Relaxed structures: Ag3SBr

The crystal structure of Ag3SBr was changed from R3 to R32 or Fmm2. The composition was held, and the atoms and the lattice relaxed within each structure's symmetry.

Ag3SBr (R3), relaxed in LDA (CP2K):
{"group": "R3", "cell": {"a": 6.617, "c": 8.121}, "sites": [["Ag", "9b", 0.0479, 0.2706, 0.3106], ["Br", "3a", 0, 0, 0.9877], ["S", "3a", 0, 0, 0.5446]]}

Ag3SBr (R32), unstable to distortion according to a learned potential, relaxed in PBEsol (VASP):
{"group": "R32", "cell": {"a": 6.772, "c": 8.252}, "sites": [["Ag", "9e", 0, 0.4086, 0.5], ["Br", "3b", 0, 0, 0.5], ["S", "3a", 0, 0, 0]]}

Ag3SBr (R32), unstable to distortion according to a learned potential, relaxed in LDA (CP2K):
{"group": "R32", "cell": {"a": 6.744, "c": 8.141}, "sites": [["Ag", "9e", 0, 0.404, 0.5], ["Br", "3b", 0, 0, 0.5], ["S", "3a", 0, 0, 0]]}

Ag3SBr (Fmm2), relaxed in r2SCAN (VASP):
{"group": "Fmm2", "cell": {"a": 9.268, "b": 9.763, "c": 9.9}, "sites": [["Ag", "4a", 0, 0, 0.635], ["Ag", "4a", 0, 0, 0.9802], ["Ag", "8b", 0.25, 0.25, 0.4338], ["Ag", "8d", 0.2, 0, 0.2345], ["Br", "8c", 0, 0.2419, 0.2397], ["S", "8d", 0.2369, 0, 0.487]]}

Ag3SBr (Fmm2), relaxed in PBEsol (VASP):
{"group": "Fmm2", "cell": {"a": 9.073, "b": 9.566, "c": 9.801}, "sites": [["Ag", "4a", 0, 0, 0.6433], ["Ag", "4a", 0, 0, 0.9818], ["Ag", "8b", 0.25, 0.25, 0.4241], ["Ag", "8d", 0.1973, 0, 0.2362], ["Br", "8c", 0, 0.2406, 0.2399], ["S", "8d", 0.2339, 0, 0.4897]]}

Ag3SBr (Fmm2), relaxed in LDA (CP2K):
{"group": "Fmm2", "cell": {"a": 8.846, "b": 9.612, "c": 9.689}, "sites": [["Ag", "4a", 0, 0, 0.6555], ["Ag", "4a", 0, 0, 0.9746], ["Ag", "8b", 0.25, 0.25, 0.4249], ["Ag", "8d", 0.1888, 0, 0.2343], ["Br", "8c", 0, 0.2404, 0.239], ["S", "8d", 0.2283, 0, 0.4893]]}
